Monoclinic Al2SeSTe from first principles

This crystal was derived from Ga2Se2Te (I41md) by replacing 50% of the Se by S in an ordered pattern, then replacing Ga by Al.

r2SCAN: meta-GGA DFT (our DFT code), gave the structure
HSE06: hybrid DFT (our DFT code), relaxed for itself
PBEsol: plane-wave DFT (our DFT code), relaxed for itself
SevenNet-l3i5: machine-learned potential, relaxed for itself

Computing times, on virtual CPUs of a shared AMD EPYC server
Method | k-points | One run
r2SCAN (our DFT code) | 5×5×5 | 97 s on 1 CPU
PBEsol (our DFT code) | 5×5×5 | 90 s on 1 CPU
r2SCAN+D3(BJ) (GPAW) | 5×5×5 | not given
HSE06 (our DFT code) | 3×3×3 | 1.8 min on 1 CPU
SevenNet-l3i5 | n/a | under 1 s on 1 CPU
One run is the wall time to compute the 10-atom cell from scratch, at fixed geometry with those k-points, plus any analysis of its bands, orbitals and charges, which differs between methods. Semilocal runs correct the energies, forces and stresses of HSE06 (our DFT code) for a coarse k-mesh, and a single run's time leaves them out.

Spin-orbit coupling is left out of the properties listed below, though the crystal holds Te. The formation energy's elemental references include the S8 molecule. The HSE06 k-mesh is coarse, which can put its gap about 0.05 eV off.

Property | r2SCAN | HSE06 | PBEsol | SevenNet-l3i5
Band gap (eV) | 3.04 | 3.44 | 2.46 | n/a
Formation energy (eV/atom) | −0.966 | −0.946 | −0.776 | −0.811
Volume per atom (Å³) | 27.32 | 27.35 | 26.35 | 28.34
Mean static permittivity | n/a | n/a | 8.6 | n/a
Bulk modulus (GPa) | n/a | n/a | 26 | 25
Long-wavelength refractive index | n/a | n/a | 2.48 | n/a
Shear modulus (GPa) | n/a | n/a | 18 | 14

In r2SCAN the gap is indirect; the valence edge is mainly Te p; the conduction edge is mainly Al s and Al p.

At 0 K, r2SCAN finds no imaginary vibration at the zone centre.

The crystal is monoclinic (Cc). Its primitive cell in POSCAR format:
Al2SeSTe
1.0
-3.5335 3.664 5.2496
3.664 -3.5335 5.2496
3.5512 3.5512 -5.1621
Al Se S Te
4 2 2 2
Direct
0.2206 0.0025 0.2216
0.7524 0.0335 0.2828
0.7835 0.0024 0.7828
0.7525 0.4706 0.7216
0.4751 0.2329 0.2489
0.9829 0.7251 0.7489
0.9679 0.1998 0.233
0.9498 0.2179 0.733
0.6087 0.6074 0.0137
0.3574 0.8587 0.5137